Relaxed structures: SnGe2WO8

In SnGe2WO8, one Ge atom in 4 (site 2 of 2) was replaced by B or Ga. All runs used one cell of 24 atoms, in which the atoms and the lattice relaxed.

B substituting for Ge (site 2 of 2) in SnGe2WO8 (Cmm2), 1 in 4, relaxed in PBEsol (VASP):
24
Lattice="0 -6.509 0.0127 -6.5321 0 0 3.266 -3.2425 -6.2122" pbc="T T T"
O -0.003 -4.542 -6.056
O -0.003 -8.496 -6.022
O -3.269 -5.346 -6.039
O -1.254 -6.545 -4.683
O 1.248 -6.545 -4.683
Ge -3.269 -6.419 -4.611
Ge -0.003 -3.282 -4.631
O -1.854 -3.268 -4.389
O 1.848 -3.268 -4.389
W -0.003 -6.529 -3.213
W -3.269 -3.225 -3.241
O -3.269 -7.769 -3.149
O -3.269 -5.232 -3.139
O -0.003 -4.576 -3.131
O -0.003 -1.953 -3.133
O -4.465 -3.272 -1.571
O -2.073 -3.272 -1.571
O -5.395 -6.505 -1.479
O -1.143 -6.505 -1.479
Sn -0.003 -3.209 -1.469
Sn -3.269 -6.497 -1.429
B -0.003 -5.976 -0.818
O -0.003 -4.811 -0.121
Ge -3.269 -3.266 -0.018

Ga substituting for Ge (site 2 of 2) in SnGe2WO8 (Cmm2), 1 in 4, relaxed in PBEsol (VASP):
24
Lattice="0 -6.4785 0 -6.4845 0 0 3.2423 -3.2392 -6.2013" pbc="T T T"
Ge 0 -6.478 -6.155
Ga -3.242 -3.239 -6.158
O 0 -8.442 -6.09
O -3.242 -7.744 -6.088
O -3.242 -5.213 -6.088
O 0 -4.515 -6.09
Ge -3.242 -6.478 -4.705
Ge 0 -3.239 -4.683
O -1.274 -6.478 -4.612
O 1.274 -6.478 -4.612
O -1.946 -3.239 -4.632
O 1.946 -3.239 -4.632
O -3.242 -7.75 -3.217
O -3.242 -5.207 -3.217
O 0 -4.517 -3.185
W -3.242 -3.239 -3.153
O 0 -1.961 -3.185
W 0 -6.478 -3.128
O -5.281 -6.478 -1.568
O -1.204 -6.478 -1.568
O -4.446 -3.239 -1.619
O -2.038 -3.239 -1.619
Sn -3.242 -6.478 -1.516
Sn 0 -3.239 -1.503
